Relaxed structures: Ba2NiSbO6

In Ba2NiSbO6, every Ni atom was replaced by V, Fe, Co or La. Each began in the structure of Ba2NiSbO6, and the atoms and the lattice relaxed within its symmetry.

Ba2NiSbO6 (Fm-3m), relaxed in r2SCAN-L (VASP):
{"group": "Fm-3m", "cell": {"a": 8.045}, "sites": [["Ba", "8c", 0.25, 0.25, 0.25], ["Ni", "4a", 0, 0, 0], ["O", "24e", 0, 0, 0.2486], ["Sb", "4b", 0, 0, 0.5]]}

Ba2VSbO6 (Fm-3m), spin-polarized, relaxed in r2SCAN (our DFT code):
{"group": "Fm-3m", "cell": {"a": 8.098}, "sites": [["Ba", "8c", 0.25, 0.25, 0.25], ["O", "24e", 0, 0, 0.2534], ["Sb", "4b", 0, 0, 0.5], ["V", "4a", 0, 0, 0]]}

Ba2VSbO6 (Fm-3m), spin-polarized, relaxed in PBEsol (our DFT code):
{"group": "Fm-3m", "cell": {"a": 8.055}, "sites": [["Ba", "8c", 0.25, 0.25, 0.25], ["O", "24e", 0, 0, 0.2511], ["Sb", "4b", 0, 0, 0.5], ["V", "4a", 0, 0, 0]]}

Ba2VSbO6 (Fm-3m), spin-polarized, relaxed in r2SCAN-L (VASP):
{"group": "Fm-3m", "cell": {"a": 8.11}, "sites": [["Ba", "8c", 0.25, 0.25, 0.25], ["O", "24e", 0, 0, 0.253], ["Sb", "4b", 0, 0, 0.5], ["V", "4a", 0, 0, 0]]}

Ba2FeSbO6 (Fm-3m), spin-polarized, not the ground state, relaxed in PBEsol (our DFT code):
{"group": "Fm-3m", "cell": {"a": 8.08}, "sites": [["Ba", "8c", 0.25, 0.25, 0.25], ["Fe", "4a", 0, 0, 0], ["O", "24e", 0, 0, 0.2514], ["Sb", "4b", 0, 0, 0.5]]}

Ba2FeSbO6 (Fm-3m), spin-polarized, not the ground state, relaxed in r2SCAN-L (VASP):
{"group": "Fm-3m", "cell": {"a": 8.127}, "sites": [["Ba", "8c", 0.25, 0.25, 0.25], ["Fe", "4a", 0, 0, 0], ["O", "24e", 0, 0, 0.2526], ["Sb", "4b", 0, 0, 0.5]]}

Ba2FeSbO6 (Fm-3m), spin-polarized, not the ground state, relaxed in HSE06 (our DFT code):
{"group": "Fm-3m", "cell": {"a": 8.086}, "sites": [["Ba", "8c", 0.25, 0.25, 0.25], ["Fe", "4a", 0, 0, 0], ["O", "24e", 0, 0, 0.2533], ["Sb", "4b", 0, 0, 0.5]]}

Ba2CoSbO6 (Fm-3m), spin-polarized, not the ground state, unstable to distortion according to a learned potential, relaxed in PBEsol (our DFT code):
{"group": "Fm-3m", "cell": {"a": 8.054}, "sites": [["Ba", "8c", 0.25, 0.25, 0.25], ["Co", "4a", 0, 0, 0], ["O", "24e", 0, 0, 0.2511], ["Sb", "4b", 0, 0, 0.5]]}

Ba2CoSbO6 (Fm-3m), spin-polarized, not the ground state, unstable to distortion according to a learned potential, relaxed in r2SCAN-L (VASP):
{"group": "Fm-3m", "cell": {"a": 8.111}, "sites": [["Ba", "8c", 0.25, 0.25, 0.25], ["Co", "4a", 0, 0, 0], ["O", "24e", 0, 0, 0.2526], ["Sb", "4b", 0, 0, 0.5]]}

Ba2LaSbO6 (Fm-3m), unstable to distortion according to a learned potential, relaxed in r2SCAN-L (VASP):
{"group": "Fm-3m", "cell": {"a": 8.667}, "sites": [["Ba", "8c", 0.25, 0.25, 0.25], ["La", "4a", 0, 0, 0], ["O", "24e", 0, 0, 0.2697], ["Sb", "4b", 0, 0, 0.5]]}

Ba2LaSbO6 (Fm-3m), unstable to distortion according to a learned potential, relaxed in HSE06 (our DFT code):
{"group": "Fm-3m", "cell": {"a": 8.647}, "sites": [["Ba", "8c", 0.25, 0.25, 0.25], ["La", "4a", 0, 0, 0], ["O", "24e", 0, 0, 0.2705], ["Sb", "4b", 0, 0, 0.5]]}
